Computed properties of TiNiSi (C2/m)

TiNiSi was built from TaNiSi (C2/m) by replacing Ta by Ti.

How was it computed?
Structure relaxed by r2SCAN in a DFT program. Relaxed separately: the hybrid HSE06.

Computing times, on virtual CPUs of a shared AMD EPYC server
Method | k-points | One run
r2SCAN | 12×12×8 | 2 min on 1 CPU
r2SCAN+rVV10 | 12×12×8 | 63 s on 1 CPU
HSE06 | 10×10×7 | 65 s on 6 CPUs
HSE03 | 10×10×7 | 64 s on 6 CPUs
One run is the wall time to compute the 6-atom cell from scratch, at fixed geometry with those k-points, plus any analysis of its bands, orbitals and charges, which differs between methods.

The properties listed below are for a state with no moment on Ni. The plasma energy is the unscreened one, from the bands' slopes on the Fermi surface, which was sampled on a fine grid of its own, and not on the k-mesh. It is not the plasmon's energy, which is shifted by transitions between bands. Among metals that have been measured, Drude fits to optical data mostly come within 10% of such values for simple and noble metals. They are up to about 40% lower for transition metals and their compounds, and lower still for strongly correlated ones. The mean over directions is a root mean square. The resistivity is only the part that phonons cause in a perfect, ordered crystal, by the Boltzmann equation with harmonic phonons and no thermal expansion. In tests, half of 74 compounds measured 1.1 to 2 times r2SCAN's value, or 1.2 to 2.1 times PBEsol's, in part from their defects. A quarter measured more, carbides often several times as much, and a few about a third less than was computed. The mean over directions is the inverse of the mean conductivity, and is near a polycrystal's value. HSE06 tends to make a metal's bands too wide and its moments too large, so a GGA is often nearer to measurement.

What does the calculation predict?
Property | r2SCAN | HSE06
Formation energy (eV/atom) | −0.726 | −0.733
Volume per atom (Å³) | 13.13 | 13.05
Resistivity from phonons at 300 K (mean over directions), in μΩ cm | 42.2 | n/a
Drude plasma energy (mean over directions), in eV | 3.36 | n/a

It has no band gap in r2SCAN, and the states at the Fermi level are mainly Ti d and Ni d. It has none in HSE06 or HSE03 either.

What has been measured?
A sample of this composition has been made, with a cell that fits Pnma (Landrum et al., 1998).

What is known of its stability?
At 0 K, r2SCAN finds no imaginary vibration in a supercell of 192 atoms, though the machine-learned potential SevenNet-0 finds it unstable, with imaginary vibration in a supercell of 48 atoms (down to 41i cm⁻¹).

Where are the atoms?
The crystal is monoclinic (C2/m). Its primitive cell in POSCAR format:
TiNiSi
1.0
4.5189 -1.8133 0.044
4.5189 1.8133 0.044
-3.7687 0 4.7705
Si Ni Ti
2 2 2
Direct
0.3422 0.3422 0.3064
0.6578 0.6578 0.6936
0.334 0.334 0.9211
0.666 0.666 0.0789
0.06 0.06 0.3063
0.94 0.94 0.6937